Relaxed structures: ReTcB4

Biaxial strain was applied to ReTcB4 in the (001) plane. Positive strain is tensile. Indices refer to the conventional cell of the ordered crystal (C2/m). On the hexagonal axes of the simpler crystal in which Tc and Re aren't told apart, (001) is of the type {10-11}. The atoms and the rest of the lattice relaxed, so that the only stress is the imposed one.

ReTcB4 (C2/m), -1.5% biaxial strain in the (001) plane, relaxed in PBEsol (VASP):
{"group": "C2/m", "cell": {"a": 15.46, "b": 2.841, "c": 5.02, "beta": 107.99}, "sites": [["B", "4i", 0.0239, 0.5, 0.8591], ["B", "4i", 0.0245, 0, 0.3583], ["B", "4i", 0.2257, 0.5, 0.0611], ["B", "4i", 0.2258, 0, 0.5594], ["Re", "4i", 0.1249, 0, 0.7906], ["Tc", "4i", 0.1252, 0.5, 0.2917]]}

ReTcB4 (C2/m), -0.75% biaxial strain in the (001) plane, relaxed in PBEsol (VASP):
{"group": "C2/m", "cell": {"a": 15.578, "b": 2.863, "c": 5.009, "beta": 108.28}, "sites": [["B", "4i", 0.0239, 0.5, 0.8586], ["B", "4i", 0.0244, 0, 0.3575], ["B", "4i", 0.2258, 0.5, 0.0605], ["B", "4i", 0.2259, 0, 0.559], ["Re", "4i", 0.1248, 0, 0.7909], ["Tc", "4i", 0.1252, 0.5, 0.2919]]}

ReTcB4 (C2/m), +0.75% biaxial strain in the (001) plane, relaxed in PBEsol (VASP):
{"group": "C2/m", "cell": {"a": 15.736, "b": 2.906, "c": 4.989, "beta": 108.01}, "sites": [["B", "4i", 0.024, 0.5, 0.1905], ["B", "4i", 0.0242, 0, 0.6921], ["B", "4i", 0.2259, 0.5, 0.3923], ["B", "4i", 0.2259, 0, 0.8938], ["Re", "4i", 0.1249, 0, 0.4583], ["Tc", "4i", 0.1252, 0.5, 0.9579]]}

ReTcB4 (C2/m), +1.5% biaxial strain in the (001) plane, relaxed in PBEsol (VASP):
{"group": "C2/m", "cell": {"a": 15.776, "b": 2.928, "c": 4.98, "beta": 107.46}, "sites": [["B", "4i", 0.024, 0.5, 0.191], ["B", "4i", 0.024, 0, 0.6924], ["B", "4i", 0.2259, 0.5, 0.393], ["B", "4i", 0.2259, 0, 0.8944], ["Re", "4i", 0.1249, 0, 0.4581], ["Tc", "4i", 0.1252, 0.5, 0.9577]]}

ReTcB4 (C2/m), +1.5% biaxial strain in the (001) plane, other dimensions held, relaxed in PBEsol (VASP):
{"group": "C2/m", "cell": {"a": 15.846, "b": 2.928, "c": 5.006, "beta": 107.9}, "sites": [["B", "4i", 0.024, 0.5, 0.1907], ["B", "4i", 0.0241, 0, 0.6921], ["B", "4i", 0.2259, 0.5, 0.3927], ["B", "4i", 0.226, 0, 0.894], ["Re", "4i", 0.1249, 0, 0.4583], ["Tc", "4i", 0.1252, 0.5, 0.9578]]}
